Relaxed structures: MgAg2GeS4

One point defect at a time was put into MgAg2GeS4: Mg vacancy; S vacancy (site 1 of 3). The perfect cell has 32 atoms. Its lattice was held, and the atoms relaxed.

MgAg2GeS4 (Pmn21), relaxed in r2SCAN+D3(BJ):
{"group": "Pmn2_1", "cell": {"a": 7.624, "b": 7.034, "c": 6.547}, "sites": [["Ag", "4b", 0.2395, 0.8242, 0.0011], ["Ge", "2a", 0, 0.327, 0.9846], ["Mg", "2a", 0, 0.6461, 0.4772], ["S", "2a", 0, 0.3337, 0.3227], ["S", "2a", 0, 0.6158, 0.8507], ["S", "4b", 0.2376, 0.1683, 0.8825]]}

A neutral Mg vacancy in MgAg2GeS4 (Pmn21), 32-atom cell, relaxed in r2SCAN:
31
Lattice="0 7.0723 6.5803 0 -7.0723 6.5803 7.6879 0 -6.5803" pbc="T T T"
Ag 5.888 1.334 -3.233
S 5.696 -1.178 -2.494
Ag 1.798 -1.347 -0.08
Ag 5.975 -1.345 0.073
Mg 3.833 2.492 0.112
S 5.874 -5.898 0.766
S 1.814 1.174 0.766
S 5.861 1.189 0.764
S 3.839 -2.316 1.124
Ag 5.645 1.204 3.334
Ag 1.8 1.334 3.348
Ge 3.854 -2.241 3.393
Ge 3.833 4.831 3.393
Mg 0 -2.506 3.475
S 5.654 -1.196 4.033
S 2.034 5.876 4.033
S 1.992 -1.178 4.086
S 3.868 -4.356 4.193
S 3.82 2.717 4.193
S 0 -4.756 4.424
S 0 2.627 4.473
Ag 5.89 -1.347 6.5
Ge 0 2.285 6.635
Ge 0 -4.755 6.673
Ag 1.712 -1.345 6.653
Mg 3.855 2.492 6.692
S 1.827 1.189 7.345
S 0 4.345 7.593
S 0 -2.8 7.689
S 3.849 -2.316 7.705
Ag 2.043 1.204 9.914

A neutral Mg vacancy in MgAg2GeS4 (Pmn21), 32-atom cell, relaxed in PBEsol:
31
Lattice="0 6.9306 6.5215 0 -6.9306 6.5215 7.701 0 -6.5215" pbc="T T T"
Ag 5.908 1.305 -3.195
S 5.694 -1.126 -2.446
Ag 1.84 -1.308 -0.062
Ag 5.974 -1.34 0.043
Mg 3.841 2.422 0.111
S 5.89 -5.799 0.799
S 1.811 1.131 0.799
S 5.883 1.14 0.777
S 3.857 -2.234 1.088
Ag 5.692 1.185 3.288
Ag 1.793 1.305 3.326
Mg 0 -2.43 3.441
Ge 3.868 -2.205 3.365
Ge 3.833 4.726 3.365
S 5.682 -1.173 4.025
S 2.019 5.757 4.025
S 3.871 -4.341 4.129
S 2.007 -1.126 4.076
S 3.83 2.589 4.129
S 0 2.594 4.381
Ag 5.861 -1.308 6.459
Ge 0 -4.647 6.627
Ag 1.727 -1.34 6.564
Ge 0 2.251 6.559
Mg 3.86 2.422 6.632
S 1.818 1.14 7.299
S 0 4.329 7.493
S 0 -2.681 7.641
S 3.844 -2.234 7.61
Ag 2.009 1.185 9.809
S 0 2.243 10.887

A neutral Mg vacancy in MgAg2GeS4 (Pmn21), 32-atom cell, relaxed in r2SCAN+D3(BJ):
31
Lattice="0 7.0342 6.5466 0 -7.0342 6.5466 7.624 0 -6.5466" pbc="T T T"
Ag 5.858 1.333 -3.216
S 5.636 -1.155 -2.471
Ag 1.762 -1.34 -0.102
Ag 5.956 -1.353 0.074
Mg 3.802 2.48 0.107
S 5.815 -5.884 0.768
S 1.809 1.151 0.768
S 5.807 1.17 0.758
S 3.803 -2.295 1.103
Ag 5.604 1.195 3.315
Ag 1.766 1.333 3.331
Ge 3.838 -2.224 3.366
Ge 3.786 4.81 3.366
Mg 0 -2.474 3.478
S 5.657 -1.205 3.985
S 1.967 5.83 3.985
S 1.988 -1.155 4.076
S 3.838 -4.333 4.166
S 3.786 2.701 4.166
S 0 -4.718 4.414
S 0 2.657 4.454
Ag 5.862 -1.34 6.444
Ag 1.668 -1.353 6.621
Ge 0 2.274 6.607
Ge 0 -4.737 6.655
Mg 3.822 2.48 6.654
S 1.817 1.17 7.304
S 3.82 -2.295 7.65
S 0 4.319 7.578
S 0 -2.802 7.707
Ag 2.02 1.195 9.862

A neutral S vacancy (site 1 of 3) in MgAg2GeS4 (Pmn21), 32-atom cell, relaxed in r2SCAN:
31
Lattice="0 7.0723 6.5803 0 -7.0723 6.5803 7.6879 0 -6.5803" pbc="T T T"
Ag 5.746 1.1 -3.391
S 5.693 -1.298 -2.523
Ag 6.281 -1.753 0.09
Ag 2.226 -0.849 0.098
Mg 3.914 2.484 0.128
S 5.946 -5.546 0.717
S 5.871 0.989 0.698
S 1.741 1.526 0.717
S 3.959 -2.337 1.158
Mg 0 -2.533 3.18
Ag 1.942 1.1 3.19
Ag 5.669 1.287 3.204
Ge 3.874 -2.35 3.411
Ge 3.814 4.723 3.411
S 1.995 -1.298 4.058
S 5.619 -1.142 4.127
S 2.069 5.93 4.127
S 3.925 -4.402 4.226
S 3.763 2.67 4.226
S 0 2.302 4.41
Mg 0 4.698 4.683
Ge 0 -4.172 6.52
Ge 0 2.104 6.618
Ag 1.407 -1.753 6.67
Ag 5.462 -0.849 6.678
Mg 3.774 2.484 6.708
S 1.817 0.989 7.278
S 0 4.285 7.252
S 3.729 -2.337 7.738
Ag 2.019 1.287 9.784
S 0 2.389 10.87

A neutral S vacancy (site 1 of 3) in MgAg2GeS4 (Pmn21), 32-atom cell, relaxed in PBEsol:
31
Lattice="0 6.9306 6.5215 0 -6.9306 6.5215 7.701 0 -6.5215" pbc="T T T"
Ag 5.773 1.123 -3.358
S 5.701 -1.233 -2.469
Ag 6.284 -1.704 0.067
Ag 2.099 -0.973 0.112
Mg 3.896 2.394 0.142
S 5.975 -5.514 0.72
S 5.894 0.94 0.711
S 1.726 1.417 0.72
S 3.99 -2.258 1.116
Mg 0 -2.453 3.188
Ag 1.928 1.123 3.163
Ag 5.688 1.309 3.155
Ge 3.88 -2.29 3.377
Ge 3.821 4.64 3.377
S 2 -1.233 4.052
S 5.607 -1.056 4.106
S 2.094 5.875 4.106
S 3.93 -4.362 4.172
S 3.771 2.568 4.172
S 0 2.265 4.345
Mg 0 4.668 4.578
Ge 0 -4.09 6.481
Ag 1.417 -1.704 6.589
Ag 5.602 -0.973 6.633
Ge 0 2.079 6.561
Mg 3.805 2.394 6.663
S 1.807 0.94 7.232
S 0 4.284 7.194
S 3.71 -2.258 7.637
Ag 2.013 1.309 9.677
S 0 2.304 10.768

A neutral S vacancy (site 1 of 3) in MgAg2GeS4 (Pmn21), 32-atom cell, relaxed in r2SCAN+D3(BJ):
31
Lattice="0 7.0342 6.5466 0 -7.0342 6.5466 7.624 0 -6.5466" pbc="T T T"
Ag 5.692 1.081 -3.382
S 5.65 -1.284 -2.489
Ag 6.23 -1.744 0.121
Ag 2.159 -0.868 0.091
Mg 3.886 2.466 0.133
S 5.899 -5.526 0.709
S 5.818 0.966 0.691
S 1.725 1.509 0.709
S 3.912 -2.324 1.149
Mg 0 -2.511 3.166
Ag 1.932 1.081 3.164
Ag 5.607 1.302 3.178
Ge 3.841 -2.33 3.396
Ge 3.783 4.704 3.396
S 1.974 -1.284 4.058
S 5.583 -1.118 4.087
S 2.041 5.916 4.087
S 3.906 -4.375 4.213
S 3.718 2.659 4.213
S 0 2.288 4.375
Mg 0 4.674 4.638
Ge 0 -4.14 6.496
Ag 5.465 -0.868 6.637
Ge 0 2.088 6.576
Ag 1.394 -1.744 6.668
Mg 3.738 2.466 6.68
S 1.806 0.966 7.238
S 0 4.268 7.215
S 3.712 -2.324 7.695
Ag 2.017 1.302 9.724
S 0 2.38 10.817
